Relaxed structures: Ba2ZrTiO6

In Ba2ZrTiO6, every Ti atom was replaced by Sn or Hf. Each began in the structure of Ba2ZrTiO6, and the atoms and the lattice relaxed within its symmetry.

Ba2ZrSnO6 (P4/mmm), relaxed in PBE (VASP):
{"group": "P4/mmm", "cell": {"a": 5.927, "c": 4.222}, "sites": [["Ba", "2e", 0, 0.5, 0.5], ["O", "1b", 0, 0, 0.5], ["O", "1d", 0.5, 0.5, 0.5], ["O", "4j", 0.2507, 0.2507, 0], ["Sn", "1c", 0.5, 0.5, 0], ["Zr", "1a", 0, 0, 0]]}

Ba2ZrHfO6 (P4/mmm), relaxed in PBE (VASP):
{"group": "P4/mmm", "cell": {"a": 5.955, "c": 4.21}, "sites": [["Ba", "2e", 0, 0.5, 0.5], ["Hf", "1c", 0.5, 0.5, 0], ["O", "1b", 0, 0, 0.5], ["O", "1d", 0.5, 0.5, 0.5], ["O", "4j", 0.2513, 0.2513, 0], ["Zr", "1a", 0, 0, 0]]}
